Tetragonal NiCo2Pd from first principles

This crystal was built from FeCo2Pd (P4mm; itself made from Co by substitution) by replacing Fe by Ni.

Method
Structure relaxed by PBEsol in our DFT code. Also run on that structure: HLE17 (VASP). Relaxed separately: the machine-learned potential PET-OMat-S and r2SCAN (our DFT code).

Computing times, on virtual CPUs of a shared AMD EPYC server
Method | k-points | One run
PBEsol (our DFT code) | 15×15×6 | 81 s on 1 CPU
HLE17 (VASP) | 15×15×6 | not given
r2SCAN (our DFT code) | 15×15×6 | 56 s on 1 CPU
PET-OMat-S | n/a | under 1 s on 1 CPU
PBEsol+DMFT (w2dynamics) | 26×26×10 | not given
One run is the wall time to compute the 4-atom cell from scratch, at fixed geometry with those k-points, plus any analysis of its bands, orbitals and charges, which differs between methods. DMFT's k-points and times are for primitive cells, which can have fewer atoms, and one run covers its bands and all the iterations of its loop.

HLE17 is the meta-GGA TPSS with its exchange raised by a quarter and its correlation halved, for band gaps. The density of states is a broadened average over interpolated bands, and can be 20% or more from the value at the Fermi level itself. The spins were started parallel, and another order may lie lower.

Structure
The crystal is tetragonal (P4mm). Its primitive cell in extended XYZ format, in Å:
4
Lattice="2.5715 0 0 0 2.5715 0 0 0 6.9907" pbc="T T T"
Ni 0 0 6.858
Co 0 0 3.638
Co 1.286 1.286 5.226
Pd 1.286 1.286 1.756

Properties
Property | Method and value
Formation energy (eV/atom) | PBEsol gives 0.042, PET-OMat-S gives 0.031, r2SCAN gives 0.022
Spin moment per atom (μB) | PBEsol gives 1.09, HLE17 gives 1.08, r2SCAN gives 1.20
Volume per atom (Å³) | PBEsol gives 11.56, PET-OMat-S gives 12.04, r2SCAN gives 11.84
Bulk modulus (GPa) | PBEsol gives 225, PET-OMat-S gives 177, r2SCAN gives 207
Density of states at E_F (states/eV per atom) | PBEsol gives 1.03, HLE17 gives 0.91, r2SCAN gives 0.83
Shear modulus (GPa) | PBEsol gives 104, PET-OMat-S gives 85, r2SCAN gives 91
Debye temperature from elasticity (K) | PBEsol gives 471, PET-OMat-S gives 428, r2SCAN gives 443

It has no band gap in PBEsol, and the states at the Fermi level are mainly Co d and Ni d. The hybrid HSE06 in our DFT code has no result, as it relaxes the parent to another structure. Dynamical mean-field theory (PBEsol+DMFT in w2dynamics; U = 7.3 eV and J = 0.88 eV on Co d; U = 8.5 eV and J = 0.93 eV on Ni d; U = 5.1 eV and J = 0.7 eV on Pd d) describes the paramagnet at 600 K. Such results depend on U and J. The paramagnet is a metal whose quasiparticles are damped, so its mass enhancement is rough. It has a mass enhancement of 2.9 and unscreened d moments of up to 1.2 μB.

Stability
At 0 K, PBEsol finds no imaginary vibration at the zone centre. In PBEsol it is unstable against its elements.